Magnetic moments of Tl2CoCrF7 (Imma)

The starting structure is that of Ag2NiCrF7 (Imma), with Ni replaced by Co, and Ag replaced by Tl.

Method
VASP relaxed the atoms and the lattice in PBE+U, with PBE PAW potentials (F, Cr_pv, Co, Tl_d), a 520 eV cutoff, Gaussian smearing of 0.05 eV, U = 3.7 eV on Cr d, U = 3.32 eV on Co d and 4×4×4 k-points along the computed cell's own vectors. r2SCAN was run once at that geometry, with no U, from the same starting spins. Its potential for Cr has the 3p shell in the core. The spins are collinear and spin–orbit coupling is left out, so no moment has an orbital part. An atom's moment is the part within a sphere round it, so the atoms' moments needn't add up to the cell's. In a test, such moments on V to Ni lay typically 0.2 to 0.4 μB from measured ordered moments. In a test, a search of spin orders like the one below ended with antiparallel spins for three in four known antiferromagnets, and with parallel ones for seven in eight ferromagnets.

Computing times, on virtual CPUs of a shared Intel Xeon server
Method | k-points | Work | Runs | Total CPU time
PBE+U (VASP) | 4×4×4 | 1 cell of 22 atoms, relaxed | 7 | 26 h
r2SCAN (VASP) | 4×4×4 | 1 cell of 22 atoms, fixed geometry | 1 | 15 h
A total includes any relaxation, mostly from another method's geometry, and further runs for band edges, spin states, other properties or references, whose cells and meshes can differ.

The PBE+U formation energy is against the pure elements, each relaxed by the same method but with no U on Cr or Co. It includes the fitted corrections of Wang et al. (2021) that the Materials Project uses: −0.462 eV for each F, −1.999 eV for each Cr and −1.638 eV for each Co. In a test on known compounds, such values lay typically 0.05 eV per atom from measured enthalpies, and over 0.18 in one case of ten. It doesn't show whether the crystal is stable against other compounds.

Structure
The crystal is orthorhombic (Imma). Its 22-atom cell in POSCAR format:
Tl2CoCrF7
1.0
-3.839 5.5701 4.1814
3.839 -5.5701 4.1814
3.839 5.5701 -4.1814
F Cr Co Tl
14 2 2 4
Direct
0.2861 0.7014 0.5847
0.6168 0.7014 0.9153
0.0358 0.6039 0.8218
0.2821 0.214 0.6782
0.2821 0.6039 0.0681
0.0358 0.214 0.4319
0.9642 0.786 0.5681
0.7179 0.3961 0.9319
0.7179 0.786 0.3218
0.9642 0.3961 0.1782
0.075 0.825 0.25
0.7139 0.2986 0.4153
0.3832 0.2986 0.0847
0.925 0.175 0.75
0 0 0.5
0 0.5 0
0 0.5 0.5
0.5 0.5 0
0.5 0 0.5
0 0 0
0.5 0.5 0.5
0.5 0 0

Spin moments in μB, in the same order of atoms:
PBE+U: 0.03 −0.03 0.02 −0.02 −0.02 0.02 0.02 −0.02 −0.02 0.02 −0.01 0.03 −0.03 −0.01 2.92 2.92 2.79 −2.80 0.00 0.00 0.00 0.00
r2SCAN: 0.04 −0.04 0.03 −0.01 −0.01 0.03 0.03 −0.01 −0.01 0.03 0.00 0.04 −0.04 0.00 2.88 2.88 2.75 −2.77 0.00 0.00 0.00 0.00

Results
Net spin moment of the 22-atom cell: PBE+U gives 6.00 μB, r2SCAN gives 6.00 μB
Formation energy: PBE+U gives −2.498 eV/atom
Volume: PBE+U gives 16.26 Å³ per atom

In PBE+U the state given has antiparallel spins that don't cancel, and a gap at the computed k-points. Its spins started with sizes of 4 μB on Cr and 4 μB on Co. The crystal was first relaxed from a start with parallel spins, and two other patterns of signs were then tried at that geometry. The lower lay 2 meV per atom of Co or Cr below the first state, so it was relaxed in its turn and is the one given. The first had parallel spins, with a net moment of 12.00 μB for this cell. So small a difference leaves the true order open. The relaxation kept the symmetry of the atoms and their starting spins. Any distortions of under 0.02 Å were then averaged out.